Hg2GeSe4 (Aem2)

This crystal was built from Hg2SnSe4 (I-4) by replacing Sn by Ge, then rearranging the Ge and Hg atoms into a pattern of space group Aem2.

We optimised the atoms and lattice with plane-wave LDA in VASP, keeping the symmetry. For comparison we relaxed it with the machine-learned potential PET-OMAD-S.

Computing times, on virtual CPUs of a shared server
Method | k-points | One run
LDA (VASP) | 5×5×4 | 2.5 min on 8 CPUs
r2SCAN (VASP) | 5×5×4 | 4.2 min on 12 CPUs
PET-OMAD-S | n/a | under 1 s on 1 CPU
One run is the wall time to compute the 14-atom cell from scratch, at fixed geometry with those k-points, plus any analysis of its bands, orbitals and charges, which differs between methods.

The density of states is a broadened average over interpolated bands, and can be 20% or more from the value at the Fermi level itself.

Method | Formation energy (eV/atom) | Volume per atom (Å³) | Bulk modulus (GPa) | Density of states within 0.4 eV of E_F (states/eV per atom)
LDA | −0.169 | 25.23 | n/a | 0.11
PET-OMAD-S | −0.189 | 26.01 | 33 | n/a

It has no band gap in LDA, and the states at the Fermi level are mainly Se p.

At 0 K, PET-OMAD-S finds no imaginary vibration in a supercell of 56 atoms. In LDA another ordering, of space group C2, lies 56 meV/atom lower.

The crystal is orthorhombic (Aem2). Its primitive cell in extended XYZ format, in Å:
14
Lattice="-2.7872 -2.7872 -5.6489 -2.7872 -2.7872 5.6489 -5.6095 5.6095 0" pbc="T T T"
Se -4.449 -4.377 -1.283
Se -4.639 1.388 -1.283
Se -6.92 1.346 1.462
Se -4.029 -1.545 -4.583
Se -4.595 -0.98 1.066
Se -7.313 1.739 -4.187
Se -1.198 -1.126 -1.283
Se -6.963 -0.935 -1.283
Ge -5.723 2.936 -2.694
Ge -8.51 0.149 -2.694
Hg -2.918 0.131 2.725
Hg -2.941 -2.633 0.007
Hg -5.683 0.108 -5.642
Hg -5.706 -2.656 2.725